Computed properties of HgGaAlSe3Te (P1)

HgGaAlSe3Te was modelled from ZnGaAlSe3Te (P1) by replacing Zn by Hg.

How was it computed?
GPAW relaxed the cell in PBEsol, with GPAW's PBE PAW data sets, plane waves to 500 eV, Gaussian smearing of 0.02 eV. That geometry also served for the hybrid HSE06 (VASP). A copy was also relaxed with the machine-learned potential SevenNet-l3i5.

Computing times, on virtual CPUs of a shared Intel Xeon server
Method | k-points | One run
PBEsol (GPAW) | 5×5×4 | 2.1 min on 2 CPUs
r2SCAN (VASP) | 5×5×4 | not given
HSE06 (VASP) | 3×3×3 | not given
SevenNet-l3i5 | n/a | under 1 s on 1 CPU
One run is the wall time to compute the 7-atom cell from scratch, at fixed geometry with those k-points, plus any analysis of its bands, orbitals and charges, which differs between methods. Semilocal runs correct the energies, forces and stresses of HSE06 (VASP) for a coarse k-mesh, and a single run's time leaves them out.

Spin-orbit coupling is left out of the properties listed below, though the crystal holds Hg and Te. The HSE06 k-mesh is coarse, which can put its gap about 0.05 eV off.

Where are the atoms?
The crystal is triclinic (P1). Its primitive cell in fractional coordinates:
a, b, c = 5.805, 5.868, 6.825 Å; α, β, γ = 113.8°, 114.09°, 91.42°
Al 0.485 0.5192 0.0044
Hg 0.9904 0.0019 0.9939
Ga 0.2303 0.7422 0.4897
Se 0.1094 0.5915 0.7276
Se 0.3982 0.4039 0.2727
Se 0.8533 0.8778 0.2734
Te 0.6002 0.1515 0.7046

Al has 3 Se at 2.41 and 1 Te at 2.63 Å; Ga has 3 Se at 2.44 to 2.45 and 1 Te at 2.62 Å; Hg has 3 Se at 2.67 to 2.69 and 1 Te at 2.77 Å.

What does the calculation predict?
Property | PBEsol | HSE06 | SevenNet-l3i5
Band gap (eV) | 1.14 | 2.01 | n/a
Formation energy (eV/atom) | −0.509 | n/a | −0.535
Volume per atom (Å³) | 27.02 | n/a | 28.87
Bulk modulus (GPa) | n/a | n/a | 29
Harmonic-mean electron mass (m_e) | 0.130 | 0.165 | n/a
Harmonic-mean hole mass (m_e) | 0.26 | 0.32 | n/a

In PBEsol the gap is direct; the valence edge is mainly Se p and Te p. The hybrid DD-r2SCANH in the program VASP has no result, as it needs a permittivity, and no sound one was reached.

What is known of its stability?
At 0 K, SevenNet-l3i5 finds no imaginary vibration in a supercell of 56 atoms.